Relaxed structures: Ga4N3As

In Ga4N3As, every As atom was replaced by P or Sb. Each began in the structure of Ga4N3As, and the atoms and the lattice relaxed within its symmetry.

Ga4N3As (P3m1), relaxed in BEEF-vdW (VASP):
{"group": "P3m1", "cell": {"a": 3.405, "c": 11.547}, "sites": [["As", "1b", "1/3", "2/3", 0.1809], ["Ga", "1b", "1/3", "2/3", 0.5149], ["Ga", "1b", "1/3", "2/3", 0.9609], ["Ga", "1c", "2/3", "1/3", 0.2927], ["Ga", "1c", "2/3", "1/3", 0.7384], ["N", "1b", "1/3", "2/3", 0.6871], ["N", "1c", "2/3", "1/3", 0.4631], ["N", "1c", "2/3", "1/3", 0.9119]]}

Ga4N3P (P3m1), relaxed in BEEF-vdW (VASP):
{"group": "P3m1", "cell": {"a": 3.383, "c": 11.24}, "sites": [["Ga", "1b", "1/3", "2/3", 0.5109], ["Ga", "1b", "1/3", "2/3", 0.971], ["Ga", "1c", "2/3", "1/3", 0.2815], ["Ga", "1c", "2/3", "1/3", 0.7407], ["N", "1b", "1/3", "2/3", 0.6874], ["N", "1c", "2/3", "1/3", 0.4573], ["N", "1c", "2/3", "1/3", 0.9177], ["P", "1b", "1/3", "2/3", 0.1835]]}

Ga4N3P (P3m1), relaxed in HSE06 (our DFT code):
{"group": "P3m1", "cell": {"a": 3.337, "c": 11.054}, "sites": [["Ga", "1b", "1/3", "2/3", 0.5109], ["Ga", "1b", "1/3", "2/3", 0.9701], ["Ga", "1c", "2/3", "1/3", 0.282], ["Ga", "1c", "2/3", "1/3", 0.7402], ["N", "1b", "1/3", "2/3", 0.6877], ["N", "1c", "2/3", "1/3", 0.4586], ["N", "1c", "2/3", "1/3", 0.9172], ["P", "1b", "1/3", "2/3", 0.1833]]}

Ga4N3Sb (P3m1), relaxed in r2SCAN (our DFT code):
{"group": "P3m1", "cell": {"a": 3.167, "c": 14.397}, "sites": [["Ga", "1b", "1/3", "2/3", 0.554], ["Ga", "1b", "1/3", "2/3", 0.9165], ["Ga", "1c", "2/3", "1/3", 0.3712], ["Ga", "1c", "2/3", "1/3", 0.7344], ["N", "1b", "1/3", "2/3", 0.6897], ["N", "1c", "2/3", "1/3", 0.5097], ["N", "1c", "2/3", "1/3", 0.8699], ["Sb", "1b", "1/3", "2/3", 0.1047]]}

Ga4N3Sb (P3m1), relaxed in PBEsol (our DFT code):
{"group": "P3m1", "cell": {"a": 3.162, "c": 14.023}, "sites": [["Ga", "1b", "1/3", "2/3", 0.5495], ["Ga", "1b", "1/3", "2/3", 0.9222], ["Ga", "1c", "2/3", "1/3", 0.3615], ["Ga", "1c", "2/3", "1/3", 0.7349], ["N", "1b", "1/3", "2/3", 0.6888], ["N", "1c", "2/3", "1/3", 0.5039], ["N", "1c", "2/3", "1/3", 0.8741], ["Sb", "1b", "1/3", "2/3", 0.1151]]}

Ga4N3Sb (P3m1), relaxed in BEEF-vdW (VASP):
{"group": "P3m1", "cell": {"a": 3.223, "c": 14.539}, "sites": [["Ga", "1b", "1/3", "2/3", 0.5534], ["Ga", "1b", "1/3", "2/3", 0.9175], ["Ga", "1c", "2/3", "1/3", 0.3688], ["Ga", "1c", "2/3", "1/3", 0.7344], ["N", "1b", "1/3", "2/3", 0.6898], ["N", "1c", "2/3", "1/3", 0.509], ["N", "1c", "2/3", "1/3", 0.8707], ["Sb", "1b", "1/3", "2/3", 0.1064]]}

Ga4N3Sb (P3m1), relaxed in HSE06 (our DFT code):
{"group": "P3m1", "cell": {"a": 3.169, "c": 14.064}, "sites": [["Ga", "1b", "1/3", "2/3", 0.5504], ["Ga", "1b", "1/3", "2/3", 0.9211], ["Ga", "1c", "2/3", "1/3", 0.363], ["Ga", "1c", "2/3", "1/3", 0.7349], ["N", "1b", "1/3", "2/3", 0.6889], ["N", "1c", "2/3", "1/3", 0.5046], ["N", "1c", "2/3", "1/3", 0.8734], ["Sb", "1b", "1/3", "2/3", 0.1137]]}

Ga4N3Sb (P3m1), held on the lattice of Ga4N3As, relaxed in r2SCAN (our DFT code):
{"group": "P3m1", "cell": {"a": 3.363, "c": 11.256}, "sites": [["Ga", "1b", "1/3", "2/3", 0.5214], ["Ga", "1b", "1/3", "2/3", 0.9407], ["Ga", "1c", "2/3", "1/3", 0.312], ["Ga", "1c", "2/3", "1/3", 0.7317], ["N", "1b", "1/3", "2/3", 0.6917], ["N", "1c", "2/3", "1/3", 0.4814], ["N", "1c", "2/3", "1/3", 0.9025], ["Sb", "1b", "1/3", "2/3", 0.1685]]}

Ga4N3Sb (P3m1), held on the lattice of Ga4N3As, relaxed in PBEsol (our DFT code):
{"group": "P3m1", "cell": {"a": 3.342, "c": 11.363}, "sites": [["Ga", "1b", "1/3", "2/3", 0.5229], ["Ga", "1b", "1/3", "2/3", 0.939], ["Ga", "1c", "2/3", "1/3", 0.3149], ["Ga", "1c", "2/3", "1/3", 0.7315], ["N", "1b", "1/3", "2/3", 0.692], ["N", "1c", "2/3", "1/3", 0.4835], ["N", "1c", "2/3", "1/3", 0.9012], ["Sb", "1b", "1/3", "2/3", 0.165]]}

Ga4N3Sb (P3m1), held on the lattice of Ga4N3As, relaxed in BEEF-vdW (VASP):
{"group": "P3m1", "cell": {"a": 3.405, "c": 11.546}, "sites": [["Ga", "1b", "1/3", "2/3", 0.5229], ["Ga", "1b", "1/3", "2/3", 0.9397], ["Ga", "1c", "2/3", "1/3", 0.314], ["Ga", "1c", "2/3", "1/3", 0.7322], ["N", "1b", "1/3", "2/3", 0.6913], ["N", "1c", "2/3", "1/3", 0.482], ["N", "1c", "2/3", "1/3", 0.9012], ["Sb", "1b", "1/3", "2/3", 0.1666]]}

Ga4N3Sb (P3m1), held on the lattice of Ga4N3As, relaxed in HSE06 (our DFT code):
{"group": "P3m1", "cell": {"a": 3.359, "c": 11.283}, "sites": [["Ga", "1b", "1/3", "2/3", 0.5215], ["Ga", "1b", "1/3", "2/3", 0.941], ["Ga", "1c", "2/3", "1/3", 0.3122], ["Ga", "1c", "2/3", "1/3", 0.7318], ["N", "1b", "1/3", "2/3", 0.6915], ["N", "1c", "2/3", "1/3", 0.481], ["N", "1c", "2/3", "1/3", 0.9023], ["Sb", "1b", "1/3", "2/3", 0.1686]]}
